Relaxed structures: InGaZnO4

A uniaxial stress strained InGaZnO4 along [0001]. Positive strain is tensile. Indices refer to the conventional cell of the ordered crystal (R3m). The atoms and the rest of the lattice relaxed, so that the only stress is the imposed one.

InGaZnO4 (R3m), -0.5% uniaxial strain along [0001], relaxed in PBEsol (VASP):
{"group": "R3m", "cell": {"a": 3.323, "c": 25.673}, "sites": [["Ga", "3a", 0, 0, 0.2129], ["In", "3a", 0, 0, 0.997], ["O", "3a", 0, 0, 0.1362], ["O", "3a", 0, 0, 0.2888], ["O", "3a", 0, 0, 0.7048], ["O", "3a", 0, 0, 0.8788], ["Zn", "3a", 0, 0, 0.7814]]}

InGaZnO4 (R3m), -1% uniaxial strain along [0001], relaxed in PBEsol (VASP):
{"group": "R3m", "cell": {"a": 3.328, "c": 25.544}, "sites": [["Ga", "3a", 0, 0, 0.7871], ["In", "3a", 0, 0, 0.0029], ["O", "3a", 0, 0, 0.1213], ["O", "3a", 0, 0, 0.2953], ["O", "3a", 0, 0, 0.7111], ["O", "3a", 0, 0, 0.864], ["Zn", "3a", 0, 0, 0.2184]]}

InGaZnO4 (R3m), -1.5% uniaxial strain along [0001], relaxed in PBEsol (VASP):
{"group": "R3m", "cell": {"a": 3.334, "c": 25.415}, "sites": [["Ga", "3a", 0, 0, 0.7871], ["In", "3a", 0, 0, 0.0028], ["O", "3a", 0, 0, 0.1214], ["O", "3a", 0, 0, 0.2953], ["O", "3a", 0, 0, 0.711], ["O", "3a", 0, 0, 0.8642], ["Zn", "3a", 0, 0, 0.2181]]}

InGaZnO4 (R3m), -1.5% uniaxial strain along [0001], other dimensions held, relaxed in PBEsol (VASP):
{"group": "R3m", "cell": {"a": 3.318, "c": 25.415}, "sites": [["Ga", "3a", 0, 0, 0.2128], ["In", "3a", 0, 0, 0.9972], ["O", "3a", 0, 0, 0.1359], ["O", "3a", 0, 0, 0.2889], ["O", "3a", 0, 0, 0.7048], ["O", "3a", 0, 0, 0.8787], ["Zn", "3a", 0, 0, 0.7817]]}
